Hf3V2Se10 (P-3m1)

The starting structure is that of HfSe2 (P-3m1), with 2/5 of the Hf replaced by V in one ordered arrangement.

The geometry is from PBE+D3(BJ) (VASP, 500 eV cutoff) under symmetry constraints.

Computing times, on virtual CPUs of a shared server
Method | k-points | One run
PBE+D3(BJ) (VASP) | 10×10×1 | 6.6 min on 16 CPUs
One run is the wall time to compute the 15-atom cell from scratch, at fixed geometry with those k-points, plus any analysis of its bands, orbitals and charges, which differs between methods.

A machine-learned potential finds that this structure, once disturbed, distorts and gains at least 6 meV per atom. The density of states is a broadened average over interpolated bands, and can be 20% or more from the value at the Fermi level itself. Bulk Hf3V2Se10 was computed with parallel spins. At its relaxed geometry under PBE+D3(BJ), one antiparallel start ends within 15 meV per magnetic atom, so the true order is left open.

The crystal is trigonal (P-3m1). Its primitive cell in extended XYZ format, in Å:
15
Lattice="-1.7974 3.1133 0 -1.7974 -3.1133 0 0 0 29.5543" pbc="T T T"
V 0 0 23.696
V 0 0 5.858
Se -1.797 1.038 22.248
Se -1.797 -1.038 19.477
Se -1.797 1.038 27.916
Se -1.797 -1.038 25.147
Se -1.797 1.038 4.407
Se -1.797 -1.038 1.638
Se -1.797 1.038 10.077
Se -1.797 -1.038 7.306
Se -1.797 1.038 16.202
Se -1.797 -1.038 13.352
Hf 0 0 17.839
Hf 0 0 0
Hf 0 0 11.716

Formation energy (eV/atom): PBE+D3(BJ) gives −1.026
Spin moment per atom (μB): PBE+D3(BJ) gives 0.15
Volume per atom (Å³): PBE+D3(BJ) gives 22.05
Density of states within 0.4 eV of E_F (states/eV per atom): PBE+D3(BJ) gives 0.40

It has no band gap in PBE+D3(BJ), and the states at the Fermi level are mainly V d.